Relaxed structures: ScCl3

Biaxial strain was applied to ScCl3 in the (0001) plane. Positive strain is tensile. The atoms and the rest of the lattice relaxed, so that the only stress is the imposed one.

ScCl3 (R-3), relaxed in PBE+D3(BJ) (our DFT code) (doubtful):
{"group": "R-3", "cell": {"a": 6.351, "c": 17.708}, "sites": [["Cl", "18f", 0.0004, 0.3565, 0.9201], ["Sc", "6c", 0, 0, 0.3335]]}

ScCl3 (R-3), relaxed in LDA (GPAW):
{"group": "R-3", "cell": {"a": 6.197, "c": 16.877}, "sites": [["Cl", "18f", 0.0006, 0.6473, 0.9172], ["Sc", "6c", 0, 0, 0.3335]]}

ScCl3 (R-3), relaxed in r2SCAN+rVV10 (our DFT code):
{"group": "R-3", "cell": {"a": 6.346, "c": 17.579}, "sites": [["Cl", "18f", 0.0005, 0.356, 0.9197], ["Sc", "6c", 0, 0, 0.3335]]}

ScCl3 (R-3), +1.5% biaxial strain in the (0001) plane, relaxed in PBE+D3(BJ) (our DFT code):
{"group": "R-3", "cell": {"a": 6.447, "c": 17.624}, "sites": [["Cl", "18f", 0.0005, 0.639, 0.9202], ["Sc", "6c", 0, 0, 0.3335]]}

ScCl3 (R-3), +1.5% biaxial strain in the (0001) plane, relaxed in LDA (GPAW):
{"group": "R-3", "cell": {"a": 6.29, "c": 16.781}, "sites": [["Cl", "18f", 0.0007, 0.6418, 0.9172], ["Sc", "6c", 0, 0, 0.3336]]}

ScCl3 (R-3), +1.5% biaxial strain in the (0001) plane, relaxed in r2SCAN+rVV10 (our DFT code):
{"group": "R-3", "cell": {"a": 6.441, "c": 17.497}, "sites": [["Cl", "18f", 0.0005, 0.361, 0.9199], ["Sc", "6c", 0, 0, 0.3335]]}

ScCl3 (R-3), +3% biaxial strain in the (0001) plane, relaxed in PBE+D3(BJ) (our DFT code):
{"group": "R-3", "cell": {"a": 6.542, "c": 17.548}, "sites": [["Cl", "18f", 0.0006, 0.3666, 0.9203], ["Sc", "6c", 0, 0, 0.3335]]}

ScCl3 (R-3), +3% biaxial strain in the (0001) plane, relaxed in LDA (GPAW):
{"group": "R-3", "cell": {"a": 6.383, "c": 16.697}, "sites": [["Cl", "18f", 0.0009, 0.3647, 0.9173], ["Sc", "6c", 0, 0, 0.3336]]}

ScCl3 (R-3), +3% biaxial strain in the (0001) plane, relaxed in r2SCAN+rVV10 (our DFT code):
{"group": "R-3", "cell": {"a": 6.536, "c": 17.421}, "sites": [["Cl", "18f", 0.0006, 0.3661, 0.92], ["Sc", "6c", 0, 0, 0.3335]]}

ScCl3 (R-3), +4.5% biaxial strain in the (0001) plane, relaxed in PBE+D3(BJ) (our DFT code) (doubtful):
{"group": "R-3", "cell": {"a": 6.637, "c": 17.479}, "sites": [["Cl", "18f", 0.0006, 0.3717, 0.9204], ["Sc", "6c", 0, 0, 0.3335]]}

ScCl3 (R-3), +4.5% biaxial strain in the (0001) plane, relaxed in LDA (GPAW):
{"group": "R-3", "cell": {"a": 6.476, "c": 16.622}, "sites": [["Cl", "18f", 0.001, 0.3705, 0.9173], ["Sc", "6c", 0, 0, 0.3336]]}

ScCl3 (R-3), +4.5% biaxial strain in the (0001) plane, relaxed in r2SCAN+rVV10 (our DFT code):
{"group": "R-3", "cell": {"a": 6.631, "c": 17.353}, "sites": [["Cl", "18f", 0.0006, 0.3711, 0.9201], ["Sc", "6c", 0, 0, 0.3334]]}

ScCl3 (R-3), +4.5% biaxial strain in the (0001) plane, other dimensions held, relaxed in PBE+D3(BJ) (our DFT code):
{"group": "R-3", "cell": {"a": 6.637, "c": 17.708}, "sites": [["Cl", "18f", 0.0005, 0.3726, 0.9212], ["Sc", "6c", 0, 0, 0.3334]]}

ScCl3 (R-3), +4.5% biaxial strain in the (0001) plane, other dimensions held, relaxed in LDA (GPAW):
{"group": "R-3", "cell": {"a": 6.476, "c": 16.877}, "sites": [["Cl", "18f", 0.0007, 0.3719, 0.9181], ["Sc", "6c", 0, 0, 0.3335]]}

ScCl3 (R-3), +4.5% biaxial strain in the (0001) plane, other dimensions held, relaxed in r2SCAN+rVV10 (our DFT code):
{"group": "R-3", "cell": {"a": 6.631, "c": 17.58}, "sites": [["Cl", "18f", 0.0005, 0.372, 0.9208], ["Sc", "6c", 0, 0, 0.3334]]}
